YBi3C6N12 (R3)

This crystal was modelled from Y2C3N6 (R-3c) by replacing 75% of the Y by Bi in an ordered pattern.

HSE06: hybrid DFT (VASP), gave the structure
r2SCAN: meta-GGA DFT (VASP), relaxed for itself
MACE-MPA-0: machine-learned potential, relaxed for itself

Computing times, on virtual CPUs of a shared Intel Xeon server
Method | k-points | One run
HSE06 (VASP) | 2×2×2 | 8.5 min on 16 CPUs
r2SCAN (VASP) | 4×4×4 | 4.1 min on 8 CPUs
CAM-B3LYP (VASP) | 2×2×2 | 5.6 min on 16 CPUs
MACE-MPA-0 | n/a | under 1 s on 1 CPU
One run is the wall time to compute the 22-atom cell from scratch, at fixed geometry with those k-points, plus any analysis of its bands, orbitals and charges, which differs between methods. Semilocal runs correct the energies, forces and stresses of HSE06 (VASP) for a coarse k-mesh, and a single run's time leaves them out.

Spin-orbit coupling is left out of the properties listed below, though the crystal holds Bi. The formation energy's elemental references include diamond-cubic C. The HSE06 k-mesh is coarse, which can put its gap about 0.1 eV off.

data_YBi3C6N12
_symmetry_space_group_name_H-M 'R3'
_symmetry_Int_Tables_number 146
_cell_length_a 6.725
_cell_length_b 6.725
_cell_length_c 29.49
_cell_angle_alpha 90
_cell_angle_beta 90
_cell_angle_gamma 120
loop_
_atom_site_label
_atom_site_fract_x
_atom_site_fract_y
_atom_site_fract_z
C1 0.2954 0.0251 0.2517
C2 0.3711 0.3001 0.0817
N1 0.3406 0.0957 0.2129
N2 0.347 0.2416 0.1217
N3 0.0491 0.2966 0.2905
N4 0.6382 0.0393 0.0423
Bi1 0 0 0.3377
Bi2 0 0 0.661
Bi3 0 0 0.1624
Y1 0 0 0.8366

Property | HSE06 | r2SCAN | MACE-MPA-0
Band gap (eV) | 3.24 | 2.58 | n/a
Formation energy (eV/atom) | −0.031 | −0.124 | −0.147
Volume per atom (Å³) | 17.50 | 17.47 | 17.28
Bulk modulus (GPa) | n/a | n/a | 81
Harmonic-mean electron mass (m_e) | n/a | 0.794 | n/a

In HSE06 the valence edge is mainly N p. CAM-B3LYP typically makes a semiconductor's gap 2.5 eV too wide. The hybrid CAM-B3LYP in the program VASP disagrees on the band gap, giving 5.86 eV.

At 0 K, MACE-MPA-0 finds no imaginary vibration at the zone centre.